Sr2La2CuAgO8 (Amm2)

Sr2La2CuAgO8 was derived from BaLaCuO4 (I4mm) by replacing 50% of the Cu by Ag in an ordered pattern, then replacing Ba by Sr.

We optimised the atoms and lattice with plane-wave r2SCAN in VASP, keeping the symmetry. For comparison we relaxed it with the machine-learned potential MACE-MPA-0.

Computing times, on virtual CPUs of a shared Intel Xeon server
Method | k-points | One run
r2SCAN (VASP) | 6×6×6 | not given
r2SCAN (GPAW) | 6×6×6 | 17 min on 8 CPUs
MACE-MPA-0 | n/a | under 1 s on 1 CPU
PBEsol+DMFT (w2dynamics) | 6×6×6 | not given
One run is the wall time to compute the 14-atom cell from scratch, at fixed geometry with those k-points, plus any analysis of its bands, orbitals and charges, which differs between methods. DMFT's k-points and times are for primitive cells, which can have fewer atoms, and one run covers its bands and all the iterations of its loop.

A machine-learned potential finds that this structure, once disturbed, distorts and gains at least 7 meV per atom. The density of states is a broadened average over interpolated bands, and can be 20% or more from the value at the Fermi level itself.

data_Sr2La2CuAgO8
_symmetry_space_group_name_H-M 'Amm2'
_symmetry_Int_Tables_number 38
_cell_length_a 5.553
_cell_length_b 5.56
_cell_length_c 12.608
_cell_angle_alpha 90
_cell_angle_beta 90
_cell_angle_gamma 90
loop_
_atom_site_label
_atom_site_fract_x
_atom_site_fract_y
_atom_site_fract_z
O1 0 0 0.4658
O2 0.5 0 0.9638
O3 0.5 0 0.3115
O4 0 0 0.8099
O5 0.2404 0.2604 0.1486
Ag1 0.5 0 0.1385
Cu1 0 0 0.6425
Sr1 0 0 0.0025
Sr2 0.5 0 0.5032
La1 0 0 0.2847
La2 0.5 0 0.7815

Property | r2SCAN | MACE-MPA-0
Formation energy (eV/atom) | −2.376 | −2.248
Volume per atom (Å³) | 13.90 | 14.24
Density of states within 0.4 eV of E_F (states/eV per atom) | 0.23 | n/a

It has no band gap in r2SCAN, and the states at the Fermi level are mainly O p, Cu d and Ag d. The hybrid HSE06 in the program VASP has no result, as it failed a test of convergence. Dynamical mean-field theory (PBEsol+DMFT in w2dynamics; U = 9.4 eV and J = 0.98 eV on Cu d; a static U of 8 eV on O p; no 4f states) describes the paramagnet at 600 K. Such results depend on U and J, and a gap is typically 0.6 eV off. The paramagnet is an insulator, whose states are 18% Cu d just below the gap and 2% just above. It has a gap of about 0.6 eV and no large unscreened d moment.

At 0 K, MACE-MPA-0 finds it unstable, with imaginary vibration at the zone centre (down to 107i cm⁻¹).